PdIn2 (P4/nmm)

This crystal was derived from AuIn2 (Cmme; itself made from In by substitution) by replacing Au by Pd.

r2SCAN: meta-GGA DFT (our DFT code), gave the structure
PBEsol: plane-wave DFT (our DFT code), relaxed for itself

Computing times, on virtual CPUs of a shared AMD EPYC server
Method | k-points | One run
r2SCAN (our DFT code) | 10×10×3 | 46 s on 1 CPU
PBEsol (our DFT code) | 10×10×3 | 28 s on 1 CPU
r2SCAN+SOC (our DFT code) | 10×10×3 | 69 s on 4 CPUs
mBEEF (VASP) | 10×10×3 | not given
HSE06 (our DFT code) | 8×8×3 | 40 s on 4 CPUs
One run is the wall time to compute the 6-atom cell from scratch, at fixed geometry with those k-points, plus any analysis of its bands, orbitals and charges, which differs between methods.

The cell's proportions changed by 30% as it relaxed. A machine-learned potential finds that this structure, once disturbed, distorts and gains at least 83 meV per atom. The plasma energy is the unscreened one, from the bands' slopes on the Fermi surface, which was sampled on a fine grid of its own, and not on the k-mesh. It is not the plasmon's energy, which is shifted by transitions between bands. Among metals that have been measured, Drude fits to optical data mostly come within 10% of such values for simple and noble metals. They are up to about 40% lower for transition metals and their compounds, and lower still for strongly correlated ones. The mean over directions is a root mean square, and can be far from the value in any one direction: here the values in the basal plane and along c differ by a factor of up to 1.9. The product ρλ of resistivity and mean free path follows from the Fermi surface alone, which was sampled on a fine grid of its own, and not on the k-mesh. It assumes one mean free path λ for all electrons, and gives neither ρ nor λ by itself. The smaller it is, the less resistivity a thin film's or wire's surfaces add. As a guide to real films it is rough: among metals that have been measured, fits to resistivity against thickness match it for some, and are larger for most, at times tenfold. The mean over directions is a harmonic one, and can be far from the value in any one direction: here the values in the basal plane and along c differ by a factor of up to 2.7.

The crystal is tetragonal (P4/nmm). Its primitive cell in JSON:
{"lattice_angstrom": [[2.6502, -2.6502, 0.0], [2.6502, 2.6502, 0.0], [0.0, 0.0, 9.0096]], "species": ["In", "In", "In", "In", "Pd", "Pd"], "fractional": [[0.75, 0.25, 0.3106], [0.25, 0.75, 0.0861], [0.75, 0.25, 0.9139], [0.25, 0.75, 0.6894], [0.75, 0.25, 0.6106], [0.25, 0.75, 0.3894]]}

Method | Formation energy (eV/atom) | Volume per atom (Å³) | Drude plasma energy (mean over directions), in eV | Resistivity times mean free path, ρλ (mean over directions), in 10⁻¹⁶ Ω m²
r2SCAN | −0.312 | 21.09 | 6.01 | 15.6
PBEsol | −0.271 | 20.44 | 5.94 | 14.9

It has no band gap in r2SCAN. It has none in HSE06 either. The machine-learned potential MACE-MPA-0 has no result, as it relaxes the parent to another structure.